Relaxed structures: Ni7Sn

One point defect at a time was put into Ni7Sn: Ni vacancy (next to 12 Ni); Ni-on-Sn antisite; N interstitial. The perfect cell has 32 atoms. Its lattice was held, and the atoms relaxed.

Ni7Sn (Fm-3m), spin-polarized, relaxed in r2SCAN:
{"group": "Fm-3m", "cell": {"a": 7.196}, "sites": [["Ni", "4a", 0, 0, 0], ["Ni", "24d", 0, 0.25, 0.25], ["Sn", "4b", 0, 0, 0.5]]}

Ni7Sn (Fm-3m), spin-polarized, relaxed in r2SCAN+rVV10:
{"group": "Fm-3m", "cell": {"a": 7.17}, "sites": [["Ni", "4a", 0, 0, 0], ["Ni", "24d", 0, 0.25, 0.25], ["Sn", "4b", 0, 0, 0.5]]}

A neutral Ni vacancy (next to 12 Ni) in Ni7Sn (Fm-3m), 32-atom cell, spin-polarized, relaxed in r2SCAN:
{"group": "Pm-3m", "cell": {"a": 7.196}, "sites": [["Ni", "3c", 0, 0.5, 0.5], ["Ni", "12i", 0, 0.2505, 0.2505], ["Ni", "12j", 0.2497, 0.2497, 0.5], ["Sn", "1b", 0.5, 0.5, 0.5], ["Sn", "3d", 0, 0, 0.5]]}

A neutral Ni vacancy (next to 12 Ni) in Ni7Sn (Fm-3m), 32-atom cell, spin-polarized, relaxed in PBEsol:
{"group": "Pm-3m", "cell": {"a": 7.158}, "sites": [["Ni", "3c", 0, 0.5, 0.5], ["Ni", "12i", 0, 0.2503, 0.2503], ["Ni", "12j", 0.2497, 0.2497, 0.5], ["Sn", "1b", 0.5, 0.5, 0.5], ["Sn", "3d", 0, 0, 0.5]]}

A neutral Ni vacancy (next to 12 Ni) in Ni7Sn (Fm-3m), 32-atom cell, spin-polarized, relaxed in r2SCAN+rVV10:
{"group": "Pm-3m", "cell": {"a": 7.17}, "sites": [["Ni", "3c", 0, 0.5, 0.5], ["Ni", "12i", 0, 0.2501, 0.2501], ["Ni", "12j", 0.2496, 0.2496, 0.5], ["Sn", "1b", 0.5, 0.5, 0.5], ["Sn", "3d", 0, 0, 0.5]]}

A neutral Ni-on-Sn antisite in Ni7Sn (Fm-3m), 32-atom cell, spin-polarized, relaxed in r2SCAN:
{"group": "Pm-3m", "cell": {"a": 7.196}, "sites": [["Ni", "1a", 0, 0, 0], ["Ni", "1b", 0.5, 0.5, 0.5], ["Ni", "3c", 0, 0.5, 0.5], ["Ni", "12i", 0, 0.2517, 0.2517], ["Ni", "12j", 0.2575, 0.2575, 0.5], ["Sn", "3d", 0, 0, 0.5]]}

A neutral Ni-on-Sn antisite in Ni7Sn (Fm-3m), 32-atom cell, spin-polarized, relaxed in PBEsol:
{"group": "Pm-3m", "cell": {"a": 7.158}, "sites": [["Ni", "1a", 0, 0, 0], ["Ni", "1b", 0.5, 0.5, 0.5], ["Ni", "3c", 0, 0.5, 0.5], ["Ni", "12i", 0, 0.2519, 0.2519], ["Ni", "12j", 0.2573, 0.2573, 0.5], ["Sn", "3d", 0, 0, 0.5]]}

A neutral Ni-on-Sn antisite in Ni7Sn (Fm-3m), 32-atom cell, spin-polarized, relaxed in r2SCAN+rVV10:
{"group": "Pm-3m", "cell": {"a": 7.17}, "sites": [["Ni", "1a", 0, 0, 0], ["Ni", "1b", 0.5, 0.5, 0.5], ["Ni", "3c", 0, 0.5, 0.5], ["Ni", "12i", 0, 0.2517, 0.2517], ["Ni", "12j", 0.2574, 0.2574, 0.5], ["Sn", "3d", 0, 0, 0.5]]}

A neutral N interstitial in Ni7Sn (Fm-3m), 32-atom cell, spin-polarized, relaxed in r2SCAN:
{"group": "P-43m", "cell": {"a": 7.196}, "sites": [["N", "1a", 0, 0, 0], ["Ni", "4e", 0.2565, 0.2565, 0.2565], ["Ni", "6f", 0, 0, 0.2572], ["Ni", "6g", 0.2499, 0.5, 0.5], ["Ni", "12h", 0, 0.2512, 0.5], ["Sn", "4e", 0.2525, 0.2525, 0.7475]]}

A neutral N interstitial in Ni7Sn (Fm-3m), 32-atom cell, spin-polarized, relaxed in PBEsol:
{"group": "P-43m", "cell": {"a": 7.158}, "sites": [["N", "1a", 0, 0, 0], ["Ni", "4e", 0.2555, 0.2555, 0.2555], ["Ni", "6f", 0, 0, 0.2572], ["Ni", "6g", 0.2501, 0.5, 0.5], ["Ni", "12h", 0, 0.2513, 0.5], ["Sn", "4e", 0.253, 0.253, 0.747]]}

A neutral N interstitial in Ni7Sn (Fm-3m), 32-atom cell, spin-polarized, relaxed in r2SCAN+rVV10:
{"group": "P-43m", "cell": {"a": 7.17}, "sites": [["N", "1a", 0, 0, 0], ["Ni", "4e", 0.2563, 0.2563, 0.2563], ["Ni", "6f", 0, 0, 0.2576], ["Ni", "6g", 0.2499, 0.5, 0.5], ["Ni", "12h", 0, 0.2514, 0.5], ["Sn", "4e", 0.2524, 0.2524, 0.7476]]}
